Relaxed structures: Al4In7GaN12

One point defect at a time was put into Al4In7GaN12: Ga-on-In antisite (site 1 of 3); Al vacancy (site 1 of 2). The perfect cell has 24 atoms. Its lattice was held, and the atoms relaxed.

A neutral Ga-on-In antisite (site 1 of 3) in Al4In7GaN12 (P3m1), 24-atom cell, relaxed in PBEsol:
{"group": "Pm", "cell": {"a": 5.798, "b": 3.347, "c": 8.275, "beta": 90.0}, "sites": [["Al", "1a", 0.6717, 0, 0.3295], ["Al", "1b", 0.1623, 0.5, 0.323], ["Ga", "1a", 0.9991, 0, 0.012], ["In", "1a", 0.3278, 0, 0.6537], ["In", "1b", 0.499, 0.5, 0.0089], ["In", "1b", 0.8386, 0.5, 0.665], ["N", "1a", 0.0019, 0, 0.7748], ["N", "1a", 0.332, 0, 0.3871], ["N", "1a", 0.6873, 0, 0.1019], ["N", "1b", 0.1468, 0.5, 0.0937], ["N", "1b", 0.4981, 0.5, 0.7515], ["N", "1b", 0.8356, 0.5, 0.3989]]}

A neutral Al vacancy (site 1 of 2) in Al4In7GaN12 (P3m1), 24-atom cell, spin-polarized, relaxed in PBEsol:
23
Lattice="6.6946 0 0 -3.3473 5.7977 0 0 0 8.2747" pbc="T T T"
N 3.325 5.785 1.886
N 4.999 2.886 1.952
N 3.35 0.009 2.067
N 1.682 2.896 2.067
In -0.025 1.911 2.79
In -1.705 4.821 2.79
In 3.361 1.94 2.91
In 1.687 4.839 2.854
N -0.263 2.087 4.89
N -1.671 4.526 4.89
N 3.659 2.113 5.009
N 1.694 4.843 5.011
Al 0.018 3.876 5.509
Al 5.07 0.944 5.573
Al 3.352 3.919 5.573
N 5.126 0.891 7.44
N 0.014 3.873 7.358
N 3.334 3.994 7.44
N 1.544 0.891 7.791
In 5.017 2.897 8.131
In 1.678 2.924 8.206
In 0.024 5.789 8.206
Ga 3.29 5.764 8.205
